Relaxed structures: GaNbC2

Films of GaNbC2 with (10-10) faces were cut to different thicknesses. Each has the bulk's composition, and bare surfaces. Indices refer to the conventional cell of the ordered crystal (P63mc). The in-plane lattice was held at the bulk's, and all atoms relaxed.

The (10-10) surface of GaNbC2 (P63mc), 5.9 Å film, relaxed in PBE (GPAW):
16
Lattice="3.4341 0 0 0 10.8716 0 0 0 17.9566" pbc="T T F"
Nb 0 9.993 6.314
C 1.717 0.123 6.623
Ga 1.717 2.052 7.284
C 0 8.38 7.37
C 0 2.869 7.875
Ga 1.717 7.377 8.016
C 1.717 5.461 8.491
Nb 1.717 9.972 8.911
Nb 0 4.536 9.046
C 0 0.025 9.465
Ga 0 1.941 9.941
C 1.717 8.305 10.082
C 1.717 2.944 10.586
Ga 0 7.488 10.672
C 0 5.558 11.333
Nb 1.717 4.557 11.642

The (10-10) surface of GaNbC2 (P63mc), 8.9 Å film, relaxed in PBE (GPAW):
24
Lattice="3.4341 0 0 0 10.8716 0 0 0 20.9305" pbc="T T F"
Nb 0 9.987 6.377
C 1.717 0.096 6.822
Ga 1.717 2.079 7.363
C 0 8.455 7.507
C 0 2.833 7.976
Ga 1.717 7.406 8.161
C 1.717 5.467 8.358
Nb 0 4.636 9.027
Nb 1.717 9.965 9.07
C 0 10.852 9.772
Ga 0 1.98 9.921
C 1.717 8.301 10.201
C 1.717 2.865 10.729
Ga 0 7.416 11.01
C 0 5.416 11.158
Nb 1.717 4.529 11.86
Nb 0 10.071 11.903
C 1.717 0.031 12.573
Ga 1.717 1.97 12.77
C 0 8.268 12.955
C 0 3.02 13.424
Ga 1.717 7.515 13.567
C 1.717 5.532 14.108
Nb 0 4.551 14.554

The (10-10) surface of GaNbC2 (P63mc), 11.9 Å film, relaxed in PBE (GPAW):
32
Lattice="3.4341 0 0 0 10.8716 0 0 0 23.9044" pbc="T T F"
Nb 0 10.223 6.423
C 0 8.402 6.762
C 1.717 0.059 7.315
Ga 1.717 7.511 7.505
C 1.717 5.503 7.685
Ga 1.717 2.026 7.888
C 0 2.762 8.493
Nb 0 4.805 8.498
Nb 1.717 10.065 9.368
C 1.717 8.133 9.549
C 0 10.739 10.353
Ga 0 2.06 10.494
Ga 0 7.475 10.506
C 0 5.323 10.566
C 1.717 2.69 11.433
Nb 1.717 4.676 11.52
Nb 0 10.112 12.384
C 0 8.126 12.472
C 1.717 10.759 13.339
Ga 1.717 2.04 13.399
Ga 1.717 7.496 13.411
C 1.717 5.303 13.551
C 0 2.697 14.355
Nb 0 4.629 14.537
C 1.717 8.198 15.412
Nb 1.717 10.241 15.406
Ga 0 7.462 16.017
C 0 0.067 16.219
Ga 0 2.075 16.399
C 0 5.495 16.59
C 1.717 2.966 17.143
Nb 1.717 4.787 17.481

The (10-10) surface of GaNbC2 (P63mc), 14.9 Å film, relaxed in PBE (GPAW):
40
Lattice="3.4341 0 0 0 10.8716 0 0 0 26.8784" pbc="T T F"
Nb 0 10.239 6.431
C 0 8.417 6.764
C 1.717 0.07 7.326
Ga 1.717 7.523 7.502
C 1.717 5.513 7.667
Ga 1.717 2.038 7.895
C 0 2.77 8.5
Nb 0 4.814 8.479
Nb 1.717 10.075 9.376
C 1.717 8.147 9.548
C 0 10.746 10.372
Ga 0 2.068 10.508
C 0 5.342 10.539
Ga 0 7.492 10.51
C 1.717 2.692 11.45
Nb 1.717 4.686 11.488
Nb 0 10.114 12.397
C 0 8.144 12.476
Ga 1.717 2.072 13.426
C 1.717 10.759 13.386
C 1.717 5.323 13.492
Ga 1.717 7.508 13.452
C 0 2.708 14.402
Nb 0 4.678 14.481
C 1.717 8.128 15.429
Nb 1.717 10.121 15.391
C 0 10.778 16.339
Ga 0 2.056 16.368
Ga 0 7.504 16.371
C 0 5.31 16.506
C 1.717 2.711 17.33
Nb 1.717 4.639 17.503
C 0 8.206 18.378
Nb 0 10.25 18.4
Ga 1.717 7.473 18.984
C 1.717 0.077 19.211
Ga 1.717 2.087 19.376
C 1.717 5.506 19.552
C 0 2.981 20.114
Nb 0 4.803 20.447
